Relaxed structures: Cs2LiAgCl4

In Cs2LiAgCl4, every Ag atom was replaced by K or In. Each began in the structure of Cs2LiAgCl4, and the atoms and the lattice relaxed within its symmetry.

Cs2LiInCl4 (P4mm), held on the lattice of Cs2LiAgCl4, relaxed in PBEsol (GPAW):
{"group": "P4mm", "cell": {"a": 4.911, "c": 9.595}, "sites": [["Cl", "1a", 0, 0, 0.658], ["Cl", "1b", 0.5, 0.5, 0.396], ["Cl", "2c", 0, 0.5, 0.9536], ["Cs", "1a", 0, 0, 0.3281], ["Cs", "1b", 0.5, 0.5, 0.713], ["In", "1b", 0.5, 0.5, 0.1034], ["Li", "1a", 0, 0, 0.8942]]}
